Crystal record: Y3Lu3Ta2O14 (C2)

The starting structure is that of Y3TaO7 (C222_1), with half of the Y replaced by Lu in one ordered arrangement.

Structure relaxed by r2SCAN in the program VASP. Also run on that structure: the hybrid HSE06@PBE (GPAW). Relaxed separately: PBEsol (VASP).

Computing times, on virtual CPUs of a shared Intel Xeon server
Method | k-points | One run
r2SCAN (VASP) | 4×4×3 | not given
PBEsol (VASP) | 4×4×3 | not given
r2SCAN+rVV10 (VASP) | 4×4×3 | not given
HSE06@PBE (GPAW) | 2×2×2 | 6.9 min on 6 CPUs
One run is the wall time to compute the 22-atom cell from scratch, at fixed geometry with those k-points, plus any analysis of its bands, orbitals and charges, which differs between methods.

Monoclinic, C2 (No. 5), with a = 10.423 Å, b = 7.476 Å, c = 7.384 Å, β = 90.0°
O 4c (0.0696, 0.001, 0.750), 4c (0.1397, 0.499, 0.253), 4c (0.3709, 0.003, 0.255), 4c (0.1240, 0.794, 0.022), 4c (0.1225, 0.206, 0.472), 4c (0.3701, 0.319, 0.541), 4c (0.1287, 0.181, 0.048)
Y 4c (0.2327, 0.233, 0.757), 2a (0, 0.532, 0)
Lu 4c (0.2677, 0.268, 0.259), 2b (0, 0.463, 1/2)
Ta 2a (0, 0.002, 0), 2b (0, 0.998, 1/2)

Ta has 6 O at 1.92 to 2.03 Å.

Property | r2SCAN | HSE06@PBE | PBEsol
Band gap (eV) | 3.91 | 5.54 | 3.37
Formation energy (eV/atom) | −3.733 | n/a | −3.489
Volume per atom (Å³) | 13.07 | n/a | 12.89
Harmonic-mean electron mass (m_e) | 1.211 | n/a | 1.186
Harmonic-mean hole mass (m_e) | 1.77 | n/a | 1.77

In r2SCAN the gap is indirect; the valence edge is mainly O p; the conduction edge is mainly Ta d.

At 0 K, the machine-learned potential MACE-MPA-0 finds no imaginary vibration at the zone centre.